Relaxed structures: Co2FeSi

Films of Co2FeSi with (110) faces were cut to different thicknesses. Each has the bulk's composition, and bare surfaces. Indices refer to the conventional cell of the ordered crystal (Fm-3m). The in-plane lattice was held at the bulk's, and all atoms relaxed.

The (110) surface of Co2FeSi (Fm-3m), 4.0 Å film, spin-polarized, relaxed in PBE (VASP):
8
Lattice="3.9729 0 0 0 5.6186 0 0 0 14.9869" pbc="T T F"
Fe 1.986 2.809 6.401
Si 1.986 0 6.515
Co 0 1.315 6.612
Co 0 4.304 6.612
Co 1.986 1.494 8.375
Co 1.986 4.124 8.375
Si 0 2.809 8.472
Fe 0 0 8.586

The (110) surface of Co2FeSi (Fm-3m), 6.0 Å film, spin-polarized, relaxed in PBE (VASP):
12
Lattice="3.9729 0 0 0 5.6186 0 0 0 16.9738" pbc="T T F"
Si 1.986 0 6.501
Fe 1.986 2.809 6.452
Co 0 1.379 6.598
Co 0 4.24 6.598
Fe 0 0 8.487
Co 1.986 1.432 8.487
Si 0 2.809 8.487
Co 1.986 4.187 8.487
Co 0 1.379 10.376
Co 0 4.24 10.376
Si 1.986 0 10.473
Fe 1.986 2.809 10.522

The (110) surface of Co2FeSi (Fm-3m), 7.9 Å film, spin-polarized, relaxed in PBE (VASP):
16
Lattice="3.9729 0 0 0 5.6186 0 0 0 18.9606" pbc="T T F"
Si 1.986 0 6.476
Fe 1.986 2.809 6.46
Co 0 1.366 6.603
Co 0 4.252 6.603
Fe 0 0 8.5
Co 1.986 1.402 8.494
Si 0 2.809 8.459
Co 1.986 4.216 8.494
Si 1.986 0 10.501
Co 0 1.407 10.467
Fe 1.986 2.809 10.461
Co 0 4.212 10.467
Co 1.986 1.443 12.358
Co 1.986 4.176 12.358
Fe 0 0 12.501
Si 0 2.809 12.484
